Crystal record: SiCO2Cl (C2/m)

This crystal was modelled from PbCO2Cl (C2/m) by replacing Pb by Si.

Method
Our DFT code relaxed the cell in r2SCAN, with our DFT code's soft PAW datasets, plane waves to 500 eV, Gaussian smearing of 0.02 eV. That geometry also served for the hybrid HSE06 (our DFT code). A copy was also relaxed with PBEsol (our DFT code).

Computing times, on virtual CPUs of a shared AMD EPYC server
Method | k-points | One run
r2SCAN (our DFT code) | 7×7×3 | 54 s on 1 CPU
PBEsol (our DFT code) | 7×7×3 | 26 s on 1 CPU
r2SCAN+rVV10 (our DFT code) | 7×7×3 | 29 s on 1 CPU
LMBJ (VASP) | 7×7×3 | not given
TPSSh (VASP) | 4×4×2 | not given
HSE06 (our DFT code) | 4×4×2 | 40 s on 1 CPU
One run is the wall time to compute the 10-atom cell from scratch, at fixed geometry with those k-points, plus any analysis of its bands, orbitals and charges, which differs between methods.

An atom moved by 1.1 Å as the cell relaxed, so its bonds may not be those that it was built with. The formation energy's elemental references include diamond-cubic C.

Structure
{"space_group": "C2/m (No. 12)", "abc_angstrom": [6.113, 7.021, 9.585], "angles": [90, 98.58, 90], "sites": [["C", "4g", 0, 0.3942, 0], ["O", "8j", 0.4629, 0.1833, 0.1127], ["Cl", "4i", 0.2788, 0, 0.6379], ["Si", "4i", 0.3975, 0, 0.2492]]}

Stability
At 0 K, r2SCAN finds no imaginary vibration at the zone centre, though the machine-learned potential SevenNet-0 finds it unstable, with imaginary vibration in a supercell of 40 atoms (down to 29i cm⁻¹).

Properties
Property | Method and value
Band gap (eV) | r2SCAN gives 1.59, HSE06 gives 2.43, PBEsol gives 1.43
Formation energy (eV/atom) | r2SCAN gives −1.037, PBEsol gives −1.018
Volume per atom (Å³) | r2SCAN gives 20.34, PBEsol gives 20.76
Mean static permittivity | r2SCAN gives 3.7, PBEsol gives 3.8
Bulk modulus (GPa) | PBEsol gives 2
Long-wavelength refractive index | r2SCAN gives 1.68, PBEsol gives 1.72

In r2SCAN the gap is indirect; the conduction edge is mainly O p and C p. r2SCAN+rVV10 in our DFT code disagrees on the volume per atom, giving 17.89 Å³.